Relaxed structures: La3Sc

Films of La3Sc with (100) faces were cut to different thicknesses. Each has the bulk's composition, and bare surfaces. Indices refer to the conventional cell of the ordered crystal (Imm2). On the hexagonal axes of the simpler crystal in which Sc and La aren't told apart, (100) is of the type {11-20}. The in-plane lattice was held at the bulk's, and all atoms relaxed.

The (100) surface of La3Sc (Imm2), 9.0 Å film, relaxed in PBEsol:
20
Lattice="11.5527 0 0 0 6.1062 0 0 0 20.1758" pbc="T T F"
La 2.839 4.824 6.471
La 8.713 4.824 6.471
La 0 1.314 6.553
Sc 5.776 1.15 6.804
La 5.776 4.121 8.329
La 2.905 1.975 8.361
La 8.648 1.975 8.361
Sc 0 4.159 8.399
Sc 5.776 1.083 10.088
La 0 1.189 10.088
La 2.826 5.053 10.088
La 8.727 5.053 10.088
La 2.905 1.975 11.815
La 8.648 1.975 11.815
La 5.776 4.121 11.847
Sc 0 4.159 11.777
Sc 5.776 1.15 13.372
La 0 1.314 13.623
La 2.839 4.824 13.705
La 8.713 4.824 13.705
